Tetragonal Sc2O2Se from first principles

Sc2O2Se was derived from Bi2O2Se (I4/mmm) by replacing Bi by Sc.

The DFT code relaxed the cell in PBEsol, with the DFT code's soft PAW datasets, plane waves to 420 eV, Gaussian smearing of 0.1 eV. That geometry also served for the hybrid HSE06. A copy was also relaxed with the machine-learned potential MACE-MPA-0 and r2SCAN.

Computing times, on virtual CPUs of a shared Intel Xeon (Granite Rapids) server
Method | k-points | One run
PBEsol | 11×11×11 | 30 s on 1 CPU
r2SCAN | 11×11×11 | 70 s on 1 CPU
HSE06 | 6×6×6 | 2.3 min on 1 CPU
MACE-MPA-0 | n/a | under 1 s on 1 CPU
One run is the wall time to compute the 5-atom cell from scratch, at fixed geometry with those k-points, plus any analysis of its bands, orbitals and charges, which differs between methods.

In PBEsol, the valence edge lies off the points of symmetry and was only roughly located, which at times puts the hole mass 10% or more off.

data_Sc2O2Se
_symmetry_space_group_name_H-M 'I4/mmm'
_symmetry_Int_Tables_number 139
_cell_length_a 3.584
_cell_length_b 3.584
_cell_length_c 11.221
_cell_angle_alpha 90
_cell_angle_beta 90
_cell_angle_gamma 90
loop_
_atom_site_label
_atom_site_fract_x
_atom_site_fract_y
_atom_site_fract_z
O1 0 0.5 0.25
Se1 0 0 0
Sc1 0 0 0.3402

Property | PBEsol | HSE06 | MACE-MPA-0 | r2SCAN
Band gap (eV) | 1.15 | 1.96 | n/a | 1.54
Formation energy (eV/atom) | −2.966 | n/a | −2.985 | −3.177
Volume per atom (Å³) | 14.41 | n/a | 14.90 | 14.76
Bulk modulus (GPa) | 106 | n/a | 85 | 106
Harmonic-mean electron mass (m_e) | 2.918 | n/a | n/a | 3.066
Harmonic-mean hole mass (m_e) | 0.48 | n/a | n/a | 0.51
Shear modulus (GPa) | 36 | n/a | 30 | 30
Highest TO phonon at Γ (cm⁻¹) | 602 | n/a | 533 | n/a

In PBEsol the gap is indirect; the valence edge is mainly Se p; the conduction edge is mainly Sc d.

At 0 K, PBEsol finds no imaginary vibration at the zone centre, though MACE-MPA-0 finds it unstable, with imaginary vibration in a supercell of 40 atoms (down to 66i cm⁻¹).